Triclinic Hf2ZrSnO8 from first principles

Hf2ZrSnO8 was modelled from HfZrO4 (P21; itself made from ZrO2 by substitution) by replacing 50% of the Zr by Sn in an ordered pattern.

Method
The geometry is from PBEsol (VASP, 520 eV cutoff). Single-point runs followed with the hybrid HSE06@PBE (GPAW). Values from the machine-learned potential MACE-MPA-0 follow a separate relaxation.

Computing times, on virtual CPUs of a shared server
Method | k-points | One run
PBEsol (VASP) | 5×5×5 | not given
r2SCAN (VASP) | 5×5×5 | not given
HSE06@PBE (GPAW) | 3×3×3 | 3.8 min on 4 CPUs
MACE-MPA-0 | n/a | under 1 s on 1 CPU
One run is the wall time to compute the 12-atom cell from scratch, at fixed geometry with those k-points, plus any analysis of its bands, orbitals and charges, which differs between methods.

Structure
Triclinic, P1 (No. 1), with a = 5.104 Å, b = 5.125 Å, c = 5.365 Å, α = 97.6°, β = 90.4°, γ = 91.6°
O (0.803, 0.070, 0.626), (0.695, 0.058, 0.125), (0.734, 0.547, 0.783), (0.278, 0.424, 0.187), (0.780, 0.548, 0.280), (0.238, 0.459, 0.705), (0.312, 0.921, 0.382), (0.188, 0.946, 0.891)
Sn (0.021, 0.744, 0.559)
Zr (0.530, 0.275, 0.459)
Hf (0.459, 0.730, 0.038), (0.962, 0.279, 0.966)

Hf has 7 O at 2.01 to 2.37 Å; Zr has 7 O at 2.04 to 2.30 Å; Sn has 6 O at 2.02 to 2.21 Å.

Stability
At 0 K, PBEsol finds no imaginary vibration at the zone centre.

Properties
Property | Method and value
Band gap (eV) | PBEsol gives 3.39, HSE06@PBE gives 5.25
Formation energy (eV/atom) | PBEsol gives −3.147, MACE-MPA-0 gives −3.165
Volume per atom (Å³) | PBEsol gives 11.59, MACE-MPA-0 gives 12.03
Mean static permittivity | PBEsol gives 18.6
Bulk modulus (GPa) | PBEsol gives 211, MACE-MPA-0 gives 190
Harmonic-mean electron mass (m_e) | PBEsol gives 1.324

In PBEsol the gap is nearly direct; the valence edge is mainly O p.